Relaxed structures: TiAu

In TiAu, one Ti atom in 16 was replaced by Mg, Mo or Bi. All runs used one cell of 32 atoms, in which the atoms and the lattice relaxed.

Mg substituting for Ti in TiAu (P4/nmm), 1 in 16, relaxed in r2SCAN:
{"group": "I4mm", "cell": {"a": 9.456, "c": 12.113}, "sites": [["Au", "2a", 0, 0, 0.195], ["Au", "2a", 0, 0, 0.6994], ["Au", "4b", 0, 0.5, 0.1936], ["Au", "8c", 0.249, 0.249, 0.1947], ["Au", "8d", 0, 0.2489, 0.5565], ["Au", "8d", 0, 0.2525, 0.0534], ["Mg", "2a", 0, 0, 0.9464], ["Ti", "2a", 0, 0, 0.4447], ["Ti", "4b", 0, 0.5, 0.4422], ["Ti", "8c", 0.2488, 0.2488, 0.444], ["Ti", "8d", 0, 0.2489, 0.3067], ["Ti", "8d", 0, 0.2546, 0.8055]]}

Mg substituting for Ti in TiAu (P4/nmm), 1 in 16, relaxed in PBEsol:
{"group": "I4mm", "cell": {"a": 9.397, "c": 11.971}, "sites": [["Au", "2a", 0, 0, 0.195], ["Au", "2a", 0, 0, 0.6986], ["Au", "4b", 0, 0.5, 0.1932], ["Au", "8c", 0.2491, 0.2491, 0.1944], ["Au", "8d", 0, 0.2489, 0.5567], ["Au", "8d", 0, 0.2527, 0.054], ["Mg", "2a", 0, 0, 0.9459], ["Ti", "2a", 0, 0, 0.4444], ["Ti", "4b", 0, 0.5, 0.4419], ["Ti", "8c", 0.2488, 0.2488, 0.4437], ["Ti", "8d", 0, 0.249, 0.3069], ["Ti", "8d", 0, 0.2549, 0.8057]]}

Mg substituting for Ti in TiAu (P4/nmm), 1 in 16, relaxed in HSE06:
{"group": "I4mm", "cell": {"a": 9.362, "c": 12.268}, "sites": [["Au", "2a", 0, 0, 0.1943], ["Au", "2a", 0, 0, 0.6986], ["Au", "4b", 0, 0.5, 0.1933], ["Au", "8c", 0.2491, 0.2491, 0.1942], ["Au", "8d", 0, 0.2489, 0.557], ["Au", "8d", 0, 0.2524, 0.0539], ["Mg", "2a", 0, 0, 0.9454], ["Ti", "2a", 0, 0, 0.4436], ["Ti", "4b", 0, 0.5, 0.441], ["Ti", "8c", 0.2485, 0.2485, 0.4431], ["Ti", "8d", 0, 0.2487, 0.3076], ["Ti", "8d", 0, 0.2543, 0.8067]]}

Mo substituting for Ti in TiAu (P4/nmm), 1 in 16, relaxed in r2SCAN:
{"group": "I4mm", "cell": {"a": 9.404, "c": 12.149}, "sites": [["Au", "2a", 0, 0, 0.1929], ["Au", "2a", 0, 0, 0.6905], ["Au", "4b", 0, 0.5, 0.1954], ["Au", "8c", 0.2492, 0.2492, 0.6951], ["Au", "8d", 0, 0.2499, 0.0559], ["Au", "8d", 0, 0.2508, 0.5557], ["Mo", "2a", 0, 0, 0.9336], ["Ti", "2a", 0, 0, 0.4425], ["Ti", "4b", 0, 0.5, 0.4429], ["Ti", "8c", 0.2478, 0.2478, 0.4441], ["Ti", "8d", 0, 0.2475, 0.8085], ["Ti", "8d", 0, 0.2499, 0.3066]]}

Mo substituting for Ti in TiAu (P4/nmm), 1 in 16, relaxed in PBEsol:
{"group": "I4mm", "cell": {"a": 9.351, "c": 11.999}, "sites": [["Au", "2a", 0, 0, 0.1922], ["Au", "2a", 0, 0, 0.6909], ["Au", "4b", 0, 0.5, 0.1948], ["Au", "8c", 0.2492, 0.2492, 0.6947], ["Au", "8d", 0, 0.2502, 0.0563], ["Au", "8d", 0, 0.2505, 0.5561], ["Mo", "2a", 0, 0, 0.9346], ["Ti", "2a", 0, 0, 0.4423], ["Ti", "4b", 0, 0.5, 0.4425], ["Ti", "8c", 0.248, 0.248, 0.4437], ["Ti", "8d", 0, 0.2477, 0.8088], ["Ti", "8d", 0, 0.2498, 0.3068]]}

Mo substituting for Ti in TiAu (P4/nmm), 1 in 16, relaxed in HSE06:
{"group": "I4mm", "cell": {"a": 9.299, "c": 12.326}, "sites": [["Au", "2a", 0, 0, 0.1932], ["Au", "2a", 0, 0, 0.6912], ["Au", "4b", 0, 0.5, 0.1944], ["Au", "8c", 0.2492, 0.2492, 0.6947], ["Au", "8d", 0, 0.2491, 0.0561], ["Au", "8d", 0, 0.2507, 0.5561], ["Mo", "2a", 0, 0, 0.9325], ["Ti", "2a", 0, 0, 0.4413], ["Ti", "4b", 0, 0.5, 0.4421], ["Ti", "8c", 0.2474, 0.2474, 0.443], ["Ti", "8d", 0, 0.2485, 0.8093], ["Ti", "8d", 0, 0.2502, 0.3079]]}

Bi substituting for Ti in TiAu (P4/nmm), 1 in 16, relaxed in r2SCAN:
{"group": "I4mm", "cell": {"a": 9.456, "c": 12.261}, "sites": [["Au", "2a", 0, 0, 0.1979], ["Au", "2a", 0, 0, 0.684], ["Au", "4b", 0, 0.5, 0.197], ["Au", "8c", 0.25, 0.25, 0.1949], ["Au", "8d", 0, 0.2507, 0.5545], ["Au", "8d", 0, 0.2632, 0.0602], ["Bi", "2a", 0, 0, 0.9365], ["Ti", "2a", 0, 0, 0.4439], ["Ti", "4b", 0, 0.5, 0.4401], ["Ti", "8c", 0.2496, 0.2496, 0.9441], ["Ti", "8d", 0, 0.2499, 0.308], ["Ti", "8d", 0, 0.2539, 0.8042]]}

Bi substituting for Ti in TiAu (P4/nmm), 1 in 16, relaxed in PBEsol:
{"group": "I4mm", "cell": {"a": 9.396, "c": 12.116}, "sites": [["Au", "2a", 0, 0, 0.1976], ["Au", "2a", 0, 0, 0.6837], ["Au", "4b", 0, 0.5, 0.1966], ["Au", "8c", 0.25, 0.25, 0.1946], ["Au", "8d", 0, 0.2511, 0.5549], ["Au", "8d", 0, 0.2624, 0.0606], ["Bi", "2a", 0, 0, 0.9367], ["Ti", "2a", 0, 0, 0.4437], ["Ti", "4b", 0, 0.5, 0.4399], ["Ti", "8c", 0.2495, 0.2495, 0.9437], ["Ti", "8d", 0, 0.2499, 0.3082], ["Ti", "8d", 0, 0.2538, 0.8044]]}

Bi substituting for Ti in TiAu (P4/nmm), 1 in 16, relaxed in HSE06:
{"group": "I4mm", "cell": {"a": 9.352, "c": 12.422}, "sites": [["Au", "2a", 0, 0, 0.197], ["Au", "2a", 0, 0, 0.685], ["Au", "4b", 0, 0.5, 0.1961], ["Au", "8c", 0.2497, 0.2497, 0.6946], ["Au", "8d", 0, 0.251, 0.5551], ["Au", "8d", 0, 0.2612, 0.0603], ["Bi", "2a", 0, 0, 0.9344], ["Ti", "2a", 0, 0, 0.4429], ["Ti", "4b", 0, 0.5, 0.4391], ["Ti", "8c", 0.25, 0.25, 0.9428], ["Ti", "8d", 0, 0.2497, 0.309], ["Ti", "8d", 0, 0.2548, 0.8057]]}
